Computed properties of Ga2Al2N3P (Cmm2)

The starting structure is that of AlN (F-43m), with 1/4 of the N replaced by P and 1/2 of the Al replaced by Ga in one ordered arrangement.

Method
We optimised the atoms and lattice with plane-wave r2SCAN in VASP, keeping the symmetry. We then ran the hybrid HSE06 (VASP) on the result.

Computing times, on virtual CPUs of a shared Intel Xeon server
Method | k-points | One run
r2SCAN (VASP) | 7×7×8 | 4 min on 1 CPU
SCAN (VASP) | 7×7×8 | 4.7 min on 1 CPU
mBEEF (VASP) | 7×7×8 | 4.6 min on 1 CPU
M06-2X (VASP) | 4×4×4 | 3.4 min on 12 CPUs
HSE06 (VASP) | 4×4×4 | 4.1 min on 12 CPUs
One run is the wall time to compute the 8-atom cell from scratch, at fixed geometry with those k-points, plus any analysis of its bands, orbitals and charges, which differs between methods.

The formation energy's elemental references include orthorhombic P. A mobility here is the drift mobility that phonons alone allow, with no impurities, defects or alloy disorder; a Hall mobility can be 0.6 to 2 times that. It is from the Boltzmann equation at the r2SCAN geometry, with bands fitted to a separate HSE06 run and spin–orbit coupling added. The phonons and couplings are PBEsol's, as the program for them takes no meta-GGA. The phonons are adjusted to match the speeds of sound and zone-centre vibrations of r2SCAN (VASP), and PBEsol's permittivity is lowered by a rule tuned to measured ones. In tests with r2SCAN the mobility was 0.7 to 1.2 times the highest measured one for the purest crystals (Si, Ge, GaAs and InP). Across 33 crystals this ratio was typically 1.3, as it was with PBEsol, and between 0.8 and 5 in four cases out of five. A change of under about 10% can be numerical. For holes, two kinds of valley lie so close in energy that HSE06's usual error could change the mobility greatly.

Properties
Band gap (eV): r2SCAN gives 0.46, HSE06 gives 0.90
Formation energy (eV/atom): r2SCAN gives −0.788
Volume per atom (Å³): r2SCAN gives 12.97
Electron mobility at 300 K (mean over directions), in cm²/(V s): r2SCAN gives 872

In r2SCAN the valence edge is mainly N p and P p. M06-2X typically makes a semiconductor's gap 2.3 eV too wide. The hybrid M06-2X in the program VASP disagrees on the band gap, giving 3.57 eV. PBEsol in the program Quantum ESPRESSO disagrees on the band gap, giving 0.18 eV.

Stability
At 0 K, r2SCAN finds no imaginary vibration at the zone centre.

Structure
The crystal is orthorhombic (Cmm2). Its primitive cell in POSCAR format:
Ga2Al2N3P
1.0
3.352 -3.3054 0
3.352 3.3054 0
0 0 4.6831
N Al P Ga
3 2 1 2
Direct
0 0.5 0.737
0.5 0.5 0.2653
0.5 0 0.737
0.7264 0.7264 0.523
0.2736 0.2736 0.523
0 0 0.2548
0.7312 0.2688 0.98
0.2688 0.7312 0.98